Relaxed structures: PbCN2

Sheets with different numbers of (001) layers were taken from layered PbCN2, stacked as in the bulk. Each sheet stands free in vacuum, and its atoms and in-plane lattice relaxed.

PbCN2 (Pnma), relaxed in r2SCAN+rVV10 (VASP):
{"group": "Pnma", "cell": {"a": 5.543, "b": 3.826, "c": 11.708}, "sites": [["C", "4c", 0.1182, 0.75, 0.6002], ["N", "4c", 0.0811, 0.25, 0.3558], ["N", "4c", 0.1733, 0.25, 0.0608], ["Pb", "4c", 0.1092, 0.25, 0.8617]]}

PbCN2 (Pnma), relaxed in rev-vdW-DF2 (VASP):
{"group": "Pnma", "cell": {"a": 5.568, "b": 3.833, "c": 11.869}, "sites": [["C", "4c", 0.1171, 0.75, 0.6023], ["N", "4c", 0.0791, 0.25, 0.351], ["N", "4c", 0.1767, 0.25, 0.0609], ["Pb", "4c", 0.1089, 0.25, 0.8628]]}

PbCN2 (Pnma), relaxed in LDA (SIESTA):
{"group": "Pnma", "cell": {"a": 5.507, "b": 3.738, "c": 11.551}, "sites": [["C", "4c", 0.1121, 0.75, 0.6065], ["N", "4c", 0.0834, 0.25, 0.3391], ["N", "4c", 0.1806, 0.25, 0.0604], ["Pb", "4c", 0.1014, 0.25, 0.857]]}

A sheet of PbCN2 (Pnma), 1 layer, relaxed in r2SCAN+rVV10 (VASP):
8
Lattice="5.5028 0 0 0 3.8508 0 0 0 16.5364" pbc="T T F"
Pb 0.623 0.963 6.667
N 2.267 2.888 6.724
C 3.401 2.888 7.154
N 4.582 2.888 7.56
N 0.921 0.963 8.977
C 2.102 0.963 9.383
N 3.236 0.963 9.812
Pb 4.879 2.888 9.869

A sheet of PbCN2 (Pnma), 1 layer, relaxed in rev-vdW-DF2 (VASP):
8
Lattice="5.5369 0 0 0 3.8878 0 0 0 16.5364" pbc="T T F"
Pb 0.631 0.972 6.672
N 2.28 2.916 6.704
C 3.421 2.916 7.131
N 4.609 2.916 7.534
N 0.928 0.972 9.002
C 2.116 0.972 9.405
N 3.257 0.972 9.832
Pb 4.906 2.916 9.865

A sheet of PbCN2 (Pnma), 1 layer, relaxed in LDA (SIESTA):
8
Lattice="5.5161 0 0 0 3.8422 0 0 0 16.5364" pbc="T T F"
Pb 0.619 0.961 6.691
N 2.222 2.882 6.804
C 3.4 2.882 7.171
N 4.624 2.882 7.516
N 0.893 0.961 9.02
C 2.116 0.961 9.365
N 3.295 0.961 9.733
Pb 4.897 2.882 9.846

A sheet of PbCN2 (Pnma), 2 layers, relaxed in r2SCAN+rVV10 (VASP):
16
Lattice="5.5217 0 0 0 3.8397 0 0 0 22.4711" pbc="T T F"
Pb 0.646 0.96 6.685
N 2.27 2.88 6.751
C 3.409 2.88 7.176
N 4.589 2.88 7.576
N 0.941 0.96 8.999
C 2.099 0.96 9.463
Pb 4.931 2.88 9.904
N 3.201 0.96 9.977
N 0.44 0.96 12.494
Pb 2.17 2.88 12.567
C 4.86 0.96 13.008
N 3.702 0.96 13.472
N 1.828 2.88 14.895
C 0.648 2.88 15.296
N 5.031 2.88 15.72
Pb 3.407 0.96 15.786

A sheet of PbCN2 (Pnma), 2 layers, relaxed in rev-vdW-DF2 (VASP):
16
Lattice="5.5542 0 0 0 3.8635 0 0 0 22.4711" pbc="T T F"
Pb 0.656 0.966 6.659
N 2.285 2.898 6.688
C 3.426 2.898 7.123
N 4.608 2.898 7.531
N 0.957 0.966 8.994
C 2.114 0.966 9.474
Pb 4.961 2.898 9.88
N 3.211 0.966 10.01
N 0.434 0.966 12.461
Pb 2.184 2.898 12.591
C 4.891 0.966 12.997
N 3.734 0.966 13.478
N 1.831 2.898 14.94
C 0.649 2.898 15.348
Pb 3.433 0.966 15.812
N 5.062 2.898 15.783

A sheet of PbCN2 (Pnma), 2 layers, relaxed in LDA (SIESTA):
16
Lattice="5.5274 0 0 0 3.805 0 0 0 22.4711" pbc="T T F"
Pb 0.634 0.951 6.799
N 2.229 2.854 6.891
C 3.402 2.854 7.288
N 4.615 2.854 7.657
N 0.933 0.951 9.124
C 2.111 0.951 9.586
Pb 4.96 2.854 10.012
N 3.226 0.951 10.129
N 0.462 0.951 12.342
Pb 2.196 2.854 12.459
C 4.875 0.951 12.885
N 3.697 0.951 13.347
N 1.851 2.854 14.814
C 0.638 2.854 15.183
N 4.993 2.854 15.58
Pb 3.398 0.951 15.672
